Relaxed structures: FeZn2

In FeZn2, every Zn atom was replaced by Mg or Cd. Each began in the structure of FeZn2, and the atoms and the lattice relaxed within its symmetry.

FeZn2 (Cmcm), spin-polarized, relaxed in HSE06:
{"group": "Cmcm", "cell": {"a": 2.649, "b": 14.649, "c": 4.284}, "sites": [["Fe", "4c", 0, 0.0477, 0.75], ["Zn", "4c", 0, 0.2857, 0.25], ["Zn", "4c", 0, 0.3908, 0.75]]}

FeMg2 (Cmcm), spin-polarized, relaxed in r2SCAN:
{"group": "Cmcm", "cell": {"a": 2.872, "b": 15.966, "c": 4.615}, "sites": [["Fe", "4c", 0, 0.0442, 0.75], ["Mg", "4c", 0, 0.2928, 0.25], ["Mg", "4c", 0, 0.4011, 0.75]]}

FeMg2 (Cmcm), spin-polarized, relaxed in PBEsol:
{"group": "Cmcm", "cell": {"a": 2.835, "b": 15.915, "c": 4.526}, "sites": [["Fe", "4c", 0, 0.0435, 0.75], ["Mg", "4c", 0, 0.2961, 0.25], ["Mg", "4c", 0, 0.4044, 0.75]]}

FeMg2 (Cmcm), spin-polarized, relaxed in HSE06:
{"group": "Cmcm", "cell": {"a": 2.923, "b": 16.403, "c": 4.675}, "sites": [["Fe", "4c", 0, 0.0438, 0.75], ["Mg", "4c", 0, 0.2915, 0.25], ["Mg", "4c", 0, 0.3996, 0.75]]}

FeCd2 (Cmcm), spin-polarized, unstable to distortion according to a learned potential, relaxed in PBEsol:
{"group": "Cmcm", "cell": {"a": 2.853, "b": 15.753, "c": 4.533}, "sites": [["Cd", "4c", 0, 0.2922, 0.25], ["Cd", "4c", 0, 0.4011, 0.75], ["Fe", "4c", 0, 0.0451, 0.75]]}

FeCd2 (Cmcm), spin-polarized, unstable to distortion according to a learned potential, relaxed in HSE06:
{"group": "Cmcm", "cell": {"a": 2.929, "b": 16.431, "c": 4.647}, "sites": [["Cd", "4c", 0, 0.2894, 0.25], ["Cd", "4c", 0, 0.3979, 0.75], ["Fe", "4c", 0, 0.0443, 0.75]]}

FeCd2 (Cmcm), held on the lattice of FeZn2, spin-polarized, relaxed in r2SCAN:
{"group": "Cmcm", "cell": {"a": 2.612, "b": 14.162, "c": 4.233}, "sites": [["Cd", "4c", 0, 0.2874, 0.25], ["Cd", "4c", 0, 0.3952, 0.75], ["Fe", "4c", 0, 0.047, 0.75]]}

FeCd2 (Cmcm), held on the lattice of FeZn2, spin-polarized, relaxed in PBEsol:
{"group": "Cmcm", "cell": {"a": 2.596, "b": 13.897, "c": 4.196}, "sites": [["Cd", "4c", 0, 0.2873, 0.25], ["Cd", "4c", 0, 0.397, 0.75], ["Fe", "4c", 0, 0.0486, 0.75]]}

FeCd2 (Cmcm), held on the lattice of FeZn2, spin-polarized, relaxed in HSE06:
{"group": "Cmcm", "cell": {"a": 2.649, "b": 14.65, "c": 4.284}, "sites": [["Cd", "4c", 0, 0.2875, 0.25], ["Cd", "4c", 0, 0.3946, 0.75], ["Fe", "4c", 0, 0.0464, 0.75]]}
